Relaxed structures: Si2CGe

The amount of N in Si2CGe was varied, by putting it in place of one C atom (site 1 of 2) in cells of 32 and 16 atoms. In each cell the atoms and the lattice relaxed.

Si2CGe (Cm), relaxed in PBEsol (VASP):
{"group": "Cm", "cell": {"a": 11.406, "b": 3.401, "c": 6.188, "beta": 99.55}, "sites": [["C", "2a", 0.0067, 0, 0.0286], ["C", "2a", 0.2447, 0.5, 0.2194], ["Ge", "2a", 0.2541, 0, 0.7443], ["Ge", "2a", 0.4955, 0, 0.4935], ["Si", "2a", 0.05, 0, 0.7449], ["Si", "2a", 0.0746, 0.5, 0.1624], ["Si", "2a", 0.2893, 0, 0.376], ["Si", "2a", 0.3351, 0.5, 0.9809]]}

Si2CGe (Cm), relaxed in r2SCAN (GPAW):
{"group": "Cm", "cell": {"a": 11.463, "b": 3.444, "c": 6.178, "beta": 99.7}, "sites": [["C", "2a", 0.0065, 0, 0.0261], ["C", "2a", 0.2449, 0.5, 0.2205], ["Ge", "2a", 0.2539, 0, 0.7475], ["Ge", "2a", 0.4954, 0, 0.494], ["Si", "2a", 0.0501, 0, 0.7412], ["Si", "2a", 0.0748, 0.5, 0.163], ["Si", "2a", 0.2901, 0, 0.3792], ["Si", "2a", 0.3343, 0.5, 0.9786]]}

Si2CGe (Cm), relaxed in PBE+D3(BJ) (CP2K):
{"group": "Cm", "cell": {"a": 11.405, "b": 3.403, "c": 6.189, "beta": 99.53}, "sites": [["C", "2a", 0.0067, 0, 0.0287], ["C", "2a", 0.2447, 0.5, 0.2189], ["Ge", "2a", 0.2541, 0, 0.7449], ["Ge", "2a", 0.4954, 0, 0.4937], ["Si", "2a", 0.0498, 0, 0.7454], ["Si", "2a", 0.0749, 0.5, 0.162], ["Si", "2a", 0.2891, 0, 0.3754], ["Si", "2a", 0.3353, 0.5, 0.981]]}

N substituting for C (site 1 of 2) in Si2CGe (Cm), 12.5% N, relaxed in PBEsol (VASP):
32
Lattice="-5.6109 -5.0792 -0.0448 -4.7232 1.7855 -6.08 1.1113 -6.9234 -6.0638" pbc="T T T"
Si -4.355 -4.686 -11.211
Ge -6.814 -8.584 -10.705
Ge -4.093 -6.58 -9.186
Ge -4.141 -3.495 -9.124
Si -7.527 -8.464 -8.447
Si -7.467 -5.088 -8.432
Si -1.858 -6.839 -8.323
C -7.158 -6.779 -7.461
C -1.579 -5.046 -7.444
C -7.213 -3.396 -7.433
Si -5.267 -6.713 -7.098
Si -5.343 -3.433 -7.043
Si -5.319 -0.136 -7.042
Si -5.369 -9.953 -6.95
C -4.614 -8.317 -6.263
C -4.697 -5.072 -6.208
C -4.73 -1.795 -6.221
N -4.503 1.138 -6.146
Si -2.709 -8.557 -5.977
Si -2.795 -5.158 -5.96
Si -8.4 -3.56 -5.943
Si -2.811 -1.745 -5.944
Si -5.403 -8.506 -4.553
Ge -1.897 -6.879 -4.589
Ge -7.693 -5.18 -4.477
Ge -2.12 -3.465 -4.512
Si -5.555 -1.606 -4.493
Si -5.403 -5.078 -4.442
Ge -4.977 -6.86 -3.01
Ge -5.159 -3.315 -2.881
Si -2.886 -3.412 -2.258
C -2.486 -1.682 -1.314

N substituting for C (site 1 of 2) in Si2CGe (Cm), 12.5% N, relaxed in PBE+D3(BJ) (CP2K):
32
Lattice="-5.6121 -5.083 -0.0454 -4.7243 1.7863 -6.0802 1.1123 -6.9301 -6.0657" pbc="T T T"
Si -4.354 -4.686 -11.222
Ge -6.808 -8.589 -10.706
Ge -4.093 -6.59 -9.186
Ge -4.138 -3.495 -9.125
Si -7.526 -8.471 -8.444
Si -7.467 -5.094 -8.43
Si -1.856 -6.844 -8.321
C -7.158 -6.786 -7.458
C -1.579 -5.047 -7.441
C -7.211 -3.403 -7.43
Si -5.271 -6.724 -7.096
Si -5.345 -3.438 -7.042
Si -5.327 -0.141 -7.042
Si -5.373 -9.963 -6.949
C -4.618 -8.326 -6.266
C -4.699 -5.078 -6.212
C -4.732 -1.8 -6.226
N -4.505 1.14 -6.154
Si -2.712 -8.565 -5.98
Si -2.8 -5.161 -5.962
Si -8.398 -3.558 -5.945
Si -2.815 -1.746 -5.947
Si -5.402 -8.51 -4.558
Ge -1.901 -6.884 -4.595
Ge -7.695 -5.181 -4.481
Ge -2.122 -3.465 -4.515
Si -5.548 -1.61 -4.496
Si -5.403 -5.084 -4.447
Ge -4.978 -6.865 -3.011
Ge -5.16 -3.323 -2.879
Si -2.885 -3.418 -2.255
C -2.488 -1.687 -1.31

N substituting for C (site 1 of 2) in Si2CGe (Cm), 25% N, relaxed in PBEsol (VASP):
16
Lattice="-5.593 1.9272 0.0208 -0.0424 7.5739 -0.1681 1.1035 -3.6492 -5.8275" pbc="T T T"
N -4.437 5.335 -5.948
Si -2.734 2.085 -5.789
Si -2.663 -1.852 -5.642
Ge -2.142 0.147 -4.462
Ge -1.978 3.91 -4.521
Si 0.335 3.699 -4.411
Si 0.209 0.1 -4.327
Ge -5.005 0.066 -2.956
Ge -5.013 3.844 -2.824
Si -2.728 4.231 -2.317
Si -2.789 -0.003 -2.13
Si -1.132 2.701 -1.369
C -2.521 5.879 -1.391
C -2.477 1.48 -1.06
Si -0.644 5.683 -1.036
C -0.149 3.954 -0.244

N substituting for C (site 1 of 2) in Si2CGe (Cm), 25% N, relaxed in r2SCAN (GPAW):
16
Lattice="-5.612 1.9298 0.0167 -0.0403 7.5914 -0.1805 1.1048 -3.6484 -5.8562" pbc="T T T"
N -4.448 5.352 -5.976
Si -2.742 2.089 -5.821
Si -2.665 -1.868 -5.668
Ge -1.984 3.915 -4.553
Ge -2.138 0.14 -4.491
Si 0.329 3.73 -4.443
Si 0.209 0.114 -4.345
Ge -5.018 0.08 -2.967
Ge -5.035 3.878 -2.86
Si -2.74 4.242 -2.347
Si -2.802 0 -2.156
Si -1.148 2.707 -1.386
C -2.526 5.891 -1.411
C -2.494 1.482 -1.079
Si -0.641 5.705 -1.046
C -0.152 3.962 -0.245

N substituting for C (site 1 of 2) in Si2CGe (Cm), 25% N, relaxed in PBE+D3(BJ) (CP2K):
16
Lattice="-5.5941 1.9199 0.0244 -0.0348 7.5668 -0.1622 1.1025 -3.6494 -5.8364" pbc="T T T"
Si -2.731 2.078 -5.792
Si -2.668 -1.854 -5.661
Ge -2.135 0.139 -4.467
Ge -1.978 3.906 -4.519
Si 0.339 3.694 -4.416
Si 0.218 0.097 -4.332
Ge -5.001 0.058 -2.954
Ge -5.01 3.831 -2.816
Si -2.72 4.215 -2.303
Si -2.784 -0.01 -2.13
Si -1.135 2.691 -1.357
C -2.516 5.867 -1.385
C -2.479 1.469 -1.06
Si -0.644 5.677 -1.033
C -0.144 3.95 -0.24
N -5.544 8.988 -0.128
